Monoclinic Cs4V2S5 from first principles

The starting structure is that of Cs4Sb2O5 (Cm), with O replaced by S and Sb replaced by V.

We optimised the atoms and lattice with plane-wave PBEsol, keeping the symmetry. For comparison we relaxed it with the machine-learned potential PET-OMat-S.

Computing times, on virtual CPUs of a shared Intel Xeon (Granite Rapids) server
Method | k-points | One run
PBEsol | 5×5×4 | 2.3 min on 6 CPUs
PET-OMat-S | n/a | under 1 s on 1 CPU
One run is the wall time to compute the 11-atom cell from scratch, at fixed geometry with those k-points, plus any analysis of its bands, orbitals and charges, which differs between methods.

A machine-learned potential finds that this structure, once disturbed, distorts and gains at least 19 meV per atom. The density of states is a broadened average over interpolated bands, and can be 20% or more from the value at the Fermi level itself. The orbitals' densities at the program's own Fermi level add up to more than the PBEsol density of states. Two such values in three are over 10% too low, and some by half. The formation energy's elemental references include the S8 molecule. Bulk Cs4V2S5 was computed with parallel spins. At its relaxed geometry under PBEsol, the lower of two antiparallel starts ends within 15 meV per magnetic atom, so the true order is left open. The k-mesh alone can make changes of about 3% in the density of states, so its trend here is hardly resolved.

The crystal is monoclinic, Cm (No. 8), with a = 11.845 Å, b = 7.844 Å, c = 9.441 Å, β = 94.2°. Its sites are S 4b (0.1084, 0.264, 0.795), 4b (0.3616, 0.233, 0.169), 2a (0.5005, 0, 0.479); V 2a (0.6064, 0, 0.677), 2a (0.3838, 0, 0.289); Cs 2a (0.0722, 0, 0.074), 2a (0.9670, 0, 0.528), 2a (0.6451, 0, 0.112), 2a (0.3419, 0, 0.841).

At 0 K, PET-OMat-S finds it unstable, with imaginary vibration at the zone centre (down to 27i cm⁻¹).

Property | Method and value
Formation energy (eV/atom) | PBEsol gives −0.892, PET-OMat-S gives −0.915
Spin moment per atom (μB) | PBEsol gives 0.36
Volume per atom (Å³) | PBEsol gives 39.77, PET-OMat-S gives 43.63
Density of states within 0.4 eV of E_F (states/eV per atom) | PBEsol gives 0.37

It has no band gap in PBEsol, and the states at the Fermi level are mainly V d.